Relaxed structures: Zr3O

Biaxial strain was applied to Zr3O in the (11-20) plane. Positive strain is tensile. The atoms and the rest of the lattice relaxed, so that the only stress is the imposed one.

Zr3O (P6322), relaxed in BEEF-vdW (VASP):
{"group": "P6_322", "cell": {"a": 5.665, "c": 5.227}, "sites": [["O", "2c", "1/3", "2/3", 0.25], ["Zr", "6g", 0, 0.3384, 0]]}

Zr3O (P6322), -1.5% biaxial strain in the (11-20) plane, relaxed in r2SCAN (VASP):
{"group": "C222_1", "cell": {"a": 5.732, "b": 9.642, "c": 5.119}, "sites": [["O", "4b", 0, 0.3314, 0.75], ["Zr", "4a", 0.1554, 0.5, 0], ["Zr", "8c", 0.1662, 0.1692, 0.0049]]}

Zr3O (P6322), -1.5% biaxial strain in the (11-20) plane, relaxed in PBEsol (VASP):
{"group": "C222_1", "cell": {"a": 5.666, "b": 9.531, "c": 5.082}, "sites": [["O", "4b", 0, 0.3313, 0.75], ["Zr", "4a", 0.156, 0.5, 0], ["Zr", "8c", 0.1664, 0.1689, 0.0047]]}

Zr3O (P6322), -1.5% biaxial strain in the (11-20) plane, relaxed in BEEF-vdW (VASP):
{"group": "C222_1", "cell": {"a": 5.746, "b": 9.665, "c": 5.149}, "sites": [["O", "4b", 0, 0.3313, 0.75], ["Zr", "4a", 0.1569, 0.5, 0], ["Zr", "8c", 0.1658, 0.1685, 0.0046]]}

Zr3O (P6322), +1.5% biaxial strain in the (11-20) plane, relaxed in r2SCAN (VASP):
{"group": "C222_1", "cell": {"a": 5.563, "b": 9.936, "c": 5.275}, "sites": [["O", "4b", 0, 0.3353, 0.75], ["Zr", "4a", 0.1662, 0.5, 0], ["Zr", "8c", 0.1756, 0.1705, 0.9928]]}

Zr3O (P6322), +1.5% biaxial strain in the (11-20) plane, relaxed in PBEsol (VASP):
{"group": "C222_1", "cell": {"a": 5.5, "b": 9.821, "c": 5.236}, "sites": [["O", "4b", 0, 0.3355, 0.75], ["Zr", "4a", 0.1666, 0.5, 0], ["Zr", "8c", 0.1749, 0.1705, 0.9933]]}

Zr3O (P6322), +1.5% biaxial strain in the (11-20) plane, relaxed in BEEF-vdW (VASP):
{"group": "C222_1", "cell": {"a": 5.577, "b": 9.959, "c": 5.306}, "sites": [["O", "4b", 0, 0.3354, 0.75], ["Zr", "4a", 0.1676, 0.5, 0], ["Zr", "8c", 0.1746, 0.1699, 0.9934]]}

Zr3O (P6322), +3% biaxial strain in the (11-20) plane, relaxed in r2SCAN (VASP):
{"group": "C222_1", "cell": {"a": 5.464, "b": 10.083, "c": 5.353}, "sites": [["O", "4b", 0, 0.3374, 0.75], ["Zr", "4a", 0.1737, 0.5, 0], ["Zr", "8c", 0.1834, 0.1714, 0.9837]]}

Zr3O (P6322), +3% biaxial strain in the (11-20) plane, relaxed in PBEsol (VASP):
{"group": "C222_1", "cell": {"a": 5.404, "b": 9.966, "c": 5.314}, "sites": [["O", "4b", 0, 0.3377, 0.75], ["Zr", "4a", 0.1742, 0.5, 0], ["Zr", "8c", 0.1825, 0.1715, 0.9845]]}

Zr3O (P6322), +3% biaxial strain in the (11-20) plane, relaxed in BEEF-vdW (VASP):
{"group": "C222_1", "cell": {"a": 5.479, "b": 10.106, "c": 5.384}, "sites": [["O", "4b", 0, 0.3376, 0.75], ["Zr", "4a", 0.1752, 0.5, 0], ["Zr", "8c", 0.1821, 0.1708, 0.9848]]}

Zr3O (P6322), +3% biaxial strain in the (11-20) plane, other dimensions held, relaxed in r2SCAN (VASP):
{"group": "C222_1", "cell": {"a": 5.652, "b": 10.083, "c": 5.353}, "sites": [["O", "4b", 0, 0.3351, 0.75], ["Zr", "4a", 0.1638, 0.5, 0], ["Zr", "8c", 0.1765, 0.1715, 0.9932]]}

Zr3O (P6322), +3% biaxial strain in the (11-20) plane, other dimensions held, relaxed in PBEsol (VASP):
{"group": "C222_1", "cell": {"a": 5.586, "b": 9.966, "c": 5.314}, "sites": [["O", "4b", 0, 0.3353, 0.75], ["Zr", "4a", 0.164, 0.5, 0], ["Zr", "8c", 0.1759, 0.1715, 0.9936]]}

Zr3O (P6322), +3% biaxial strain in the (11-20) plane, other dimensions held, relaxed in BEEF-vdW (VASP):
{"group": "C222_1", "cell": {"a": 5.665, "b": 10.106, "c": 5.384}, "sites": [["O", "4b", 0, 0.3353, 0.75], ["Zr", "4a", 0.1654, 0.5, 0], ["Zr", "8c", 0.1755, 0.1708, 0.9936]]}
